Tl2GeClBr3 (Immm)

Tl2GeClBr3 was built from Rb2GeClBr3 (Immm) by replacing Rb by Tl.

Method
Structure relaxed by HSE06 in our DFT code. Also run on that structure: SCAN (GPAW). Relaxed separately: r2SCAN (our DFT code) and the machine-learned potential MACE-MPA-0.

Computing times, on virtual CPUs of a shared AMD EPYC server
Method | k-points | One run
HSE06 (our DFT code) | 5×5×5 | 38 s on 4 CPUs
r2SCAN (our DFT code) | 5×5×5 | 38 s on 1 CPU
SCAN (GPAW) | 5×5×5 | not given
MACE-MPA-0 | n/a | under 1 s on 1 CPU
One run is the wall time to compute the 7-atom cell from scratch, at fixed geometry with those k-points, plus any analysis of its bands, orbitals and charges, which differs between methods.

A machine-learned potential finds that this structure, once disturbed, distorts and gains at least 19 meV per atom. Spin-orbit coupling is left out of the properties listed below, though the crystal holds Tl. The formation energy's elemental references include the Br2 molecule.

Structure
{"space_group": "Immm (No. 71)", "abc_angstrom": [5.201, 5.456, 16.828], "angles": [90, 90, 90], "sites": [["Cl", "2b", 0.5, 0, 0], ["Ge", "2a", 0, 0, 0], ["Br", "2d", 0, 0.5, 0], ["Br", "4i", 0, 0, 0.1665], ["Tl", "4i", 0, 0, 0.3575]]}

Tl has 7 Br at 3.21 to 3.79 Å; Ge has 4 Br at 2.73 to 2.80 and 2 Cl at 2.60 Å.

Stability
At 0 K, HSE06 finds it unstable, with imaginary vibration at the zone centre (down to 128i cm⁻¹).

Properties
Property | HSE06 | r2SCAN | MACE-MPA-0 | SCAN
Band gap (eV) | 1.73 | 1.24 | n/a | 1.31
Formation energy (eV/atom) | −0.854 | −0.937 | −0.914 | n/a
Volume per atom (Å³) | 34.11 | 33.18 | 34.76 | n/a
Harmonic-mean electron mass (m_e) | n/a | 0.162 | n/a | n/a
Harmonic-mean hole mass (m_e) | n/a | 0.14 | n/a | n/a
Highest TO phonon at Γ (cm⁻¹) | 121 | 124 | 128 | n/a

In HSE06 the gap is direct.